Relaxed structures: Co2Pt3Ni

Biaxial strain was applied to Co2Pt3Ni in the (001) plane. Positive strain is tensile. Indices refer to the conventional cell of the ordered crystal (C2/m). The atoms and the rest of the lattice relaxed, so that the only stress is the imposed one.

Co2Pt3Ni (C2/m), -0.5% biaxial strain in the (001) plane, spin-polarized, relaxed in PBEsol (VASP):
{"group": "C2/m", "cell": {"a": 13.64, "b": 2.654, "c": 4.512, "beta": 107.51}, "sites": [["Co", "4i", 0.1714, 0.5, 0.8445], ["Ni", "2c", 0, 0, 0.5], ["Pt", "2b", 0, 0.5, 0], ["Pt", "4i", 0.1659, 0, 0.3373]]}

Co2Pt3Ni (C2/m), -1% biaxial strain in the (001) plane, spin-polarized, relaxed in PBEsol (VASP):
{"group": "C2/m", "cell": {"a": 13.571, "b": 2.641, "c": 4.528, "beta": 107.23}, "sites": [["Co", "4i", 0.1712, 0.5, 0.8442], ["Ni", "2c", 0, 0, 0.5], ["Pt", "2b", 0, 0.5, 0], ["Pt", "4i", 0.1659, 0, 0.3373]]}

Co2Pt3Ni (C2/m), -1.5% biaxial strain in the (001) plane, spin-polarized, relaxed in PBEsol (VASP):
{"group": "C2/m", "cell": {"a": 13.502, "b": 2.627, "c": 4.544, "beta": 106.95}, "sites": [["Co", "4i", 0.1709, 0.5, 0.8438], ["Ni", "2c", 0, 0, 0.5], ["Pt", "2b", 0, 0.5, 0], ["Pt", "4i", 0.1659, 0, 0.3371]]}

Co2Pt3Ni (C2/m), -1.5% biaxial strain in the (001) plane, other dimensions held, spin-polarized, relaxed in PBEsol (VASP):
{"group": "C2/m", "cell": {"a": 13.502, "b": 2.627, "c": 4.49, "beta": 107.55}, "sites": [["Co", "4i", 0.1709, 0.5, 0.8434], ["Ni", "2c", 0, 0, 0.5], ["Pt", "2b", 0, 0.5, 0], ["Pt", "4i", 0.1659, 0, 0.3371]]}
